Relaxed structures: Hf2S2SeTe

Sheets with different numbers of (100) layers were taken from layered Hf2S2SeTe, stacked as in the bulk. Indices refer to the conventional cell of the ordered crystal (Pm). On the hexagonal axes of the simpler crystal in which Se and Te aren't told apart, (100) is of the type {0001}. Each sheet stands free in vacuum, and its atoms and in-plane lattice relaxed.

Hf2S2SeTe (Pm), relaxed in PBE+D3(BJ) (GPAW):
{"group": "Pm", "cell": {"a": 6.135, "b": 3.696, "c": 6.414, "beta": 90.19}, "sites": [["Hf", "1a", 0.0232, 0, 0.5043], ["Hf", "1b", 0.0203, 0.5, 0.9958], ["S", "1a", 0.242, 0, 0.1685], ["S", "1b", 0.2485, 0.5, 0.6669], ["Se", "1a", 0.7542, 0, 0.8328], ["Te", "1b", 0.7118, 0.5, 0.3316]]}

A sheet of Hf2S2SeTe (Pm), 1 layer, relaxed in PBE+D3(BJ) (GPAW):
6
Lattice="3.7104 0 0 0 6.4353 0 0 0 16.2894" pbc="T T F"
Te 1.855 4.3 6.482
Se 0 1.068 6.779
Hf 1.855 0.022 8.404
Hf 0 3.193 8.411
S 1.855 2.158 9.781
S 0 5.348 9.757

A sheet of Hf2S2SeTe (Pm), 2 layers, relaxed in PBE+D3(BJ) (GPAW):
12
Lattice="3.7023 0 0 0 6.4232 0 0 0 22.4356" pbc="T T F"
Te 1.851 4.292 6.466
Se 0 1.067 6.76
Hf 1.851 0.026 8.387
Hf 0 3.186 8.395
S 0 5.34 9.741
S 1.851 2.152 9.774
Te 1.851 4.309 12.658
Se 0 1.09 12.925
Hf 1.851 0.045 14.557
Hf 0 3.207 14.575
S 1.851 2.168 15.948
S 0 5.364 15.918
